Relaxed structures from a DFT study of GaAs (F-43m) with Be on 6.25% of the Ga sites (1.4×10²¹ cm⁻³); periodic array of neutral dopants, at the undoped r2SCAN lattice

They can include metastable forms, forms that only their symmetry keeps from distorting, and reference structures, such as a clean host or a free molecule. Many lattices were held, and may come from another functional.

A doped cell (BeGa15As16), relaxed in r2SCAN on the undoped crystal's lattice:
{"group": "I-43m", "cell": {"a": 11.336}, "sites": [["As", "8c", 0.1172, 0.1172, 0.1172], ["As", "24g", 0.1252, 0.3744, 0.3744], ["Be", "2a", 0, 0, 0], ["Ga", "6b", 0, 0, 0.5], ["Ga", "24g", 0.0022, 0.2471, 0.2471]]}
